Relaxed structures: SiS2

In SiS2, every Si atom was replaced by Ge or Sn. Each began in the structure of SiS2, and the atoms and the lattice relaxed within its symmetry.

GeS2 (P21/c), relaxed in r2SCAN+rVV10 (our DFT code):
{"group": "P2_1/c", "cell": {"a": 6.102, "b": 8.131, "c": 5.971, "beta": 101.77}, "sites": [["Ge", "4e", 0.1279, 0.1363, 0.1266], ["S", "4e", 0.2392, 0.6051, 0.5089], ["S", "4e", 0.2592, 0.1344, 0.5021]]}

GeS2 (P21/c), relaxed in HSE06+D3(BJ) (our DFT code):
{"group": "P2_1/c", "cell": {"a": 6.107, "b": 7.862, "c": 5.963, "beta": 103.68}, "sites": [["Ge", "4e", 0.1326, 0.1366, 0.1341], ["S", "4e", 0.2367, 0.6102, 0.509], ["S", "4e", 0.2664, 0.1289, 0.5123]]}

SnS2 (P21/c), relaxed in r2SCAN+D3(BJ) (our DFT code):
{"group": "P2_1/c", "cell": {"a": 6.04, "b": 8.828, "c": 6.255, "beta": 97.75}, "sites": [["S", "4e", 0.2536, 0.607, 0.5082], ["S", "4e", 0.2663, 0.1285, 0.5246], ["Sn", "4e", 0.1359, 0.1325, 0.1449]]}

SnS2 (P21/c), relaxed in rVV10 (our DFT code):
{"group": "P2_1/c", "cell": {"a": 6.067, "b": 8.694, "c": 6.381, "beta": 100.08}, "sites": [["S", "4e", 0.2563, 0.6123, 0.5108], ["S", "4e", 0.2774, 0.1211, 0.5407], ["Sn", "4e", 0.1426, 0.132, 0.1572]]}

SnS2 (P21/c), relaxed in LDA (VASP):
{"group": "P2_1/c", "cell": {"a": 5.782, "b": 8.63, "c": 6.14, "beta": 97.92}, "sites": [["S", "4e", 0.2639, 0.6102, 0.5102], ["S", "4e", 0.2756, 0.1216, 0.5431], ["Sn", "4e", 0.14, 0.1315, 0.157]]}

SnS2 (P21/c), relaxed in r2SCAN+rVV10 (our DFT code):
{"group": "P2_1/c", "cell": {"a": 6.018, "b": 8.809, "c": 6.238, "beta": 97.43}, "sites": [["S", "4e", 0.2542, 0.6079, 0.5092], ["S", "4e", 0.2662, 0.1275, 0.5275], ["Sn", "4e", 0.1355, 0.1321, 0.1472]]}

SnS2 (P21/c), relaxed in HSE06+D3(BJ) (our DFT code):
{"group": "P2_1/c", "cell": {"a": 5.97, "b": 8.454, "c": 6.211, "beta": 99.54}, "sites": [["S", "4e", 0.2528, 0.6146, 0.5156], ["S", "4e", 0.2723, 0.1211, 0.5438], ["Sn", "4e", 0.1382, 0.1311, 0.1608]]}

GeS2 (P21/c), held on the lattice of SiS2, relaxed in r2SCAN+D3(BJ) (our DFT code):
{"group": "P2_1/c", "cell": {"a": 6.193, "b": 7.798, "c": 5.841, "beta": 103.97}, "sites": [["Ge", "4e", 0.1343, 0.1345, 0.1411], ["S", "4e", 0.2316, 0.6156, 0.5122], ["S", "4e", 0.2694, 0.1268, 0.5265]]}

GeS2 (P21/c), held on the lattice of SiS2, relaxed in rVV10 (our DFT code):
{"group": "P2_1/c", "cell": {"a": 6.166, "b": 7.866, "c": 5.894, "beta": 104.01}, "sites": [["Ge", "4e", 0.1388, 0.1335, 0.1469], ["S", "4e", 0.2358, 0.6178, 0.5114], ["S", "4e", 0.2757, 0.1232, 0.5354]]}

GeS2 (P21/c), held on the lattice of SiS2, relaxed in r2SCAN+rVV10 (our DFT code):
{"group": "P2_1/c", "cell": {"a": 6.191, "b": 7.814, "c": 5.843, "beta": 103.8}, "sites": [["Ge", "4e", 0.1337, 0.1345, 0.1412], ["S", "4e", 0.2321, 0.6154, 0.5125], ["S", "4e", 0.2686, 0.1267, 0.5265]]}

GeS2 (P21/c), held on the lattice of SiS2, relaxed in HSE06+D3(BJ) (our DFT code):
{"group": "P2_1/c", "cell": {"a": 6.118, "b": 7.624, "c": 5.798, "beta": 104.51}, "sites": [["Ge", "4e", 0.1372, 0.1342, 0.1472], ["S", "4e", 0.2325, 0.6189, 0.512], ["S", "4e", 0.2738, 0.1221, 0.5349]]}

GeS2 (P21/c), held on the lattice of SiS2, relaxed in LDA (CP2K):
{"group": "P2_1/c", "cell": {"a": 6.017, "b": 7.636, "c": 5.746, "beta": 104.26}, "sites": [["Ge", "4e", 0.1366, 0.1343, 0.1491], ["S", "4e", 0.2374, 0.6176, 0.5146], ["S", "4e", 0.2734, 0.1212, 0.5386]]}
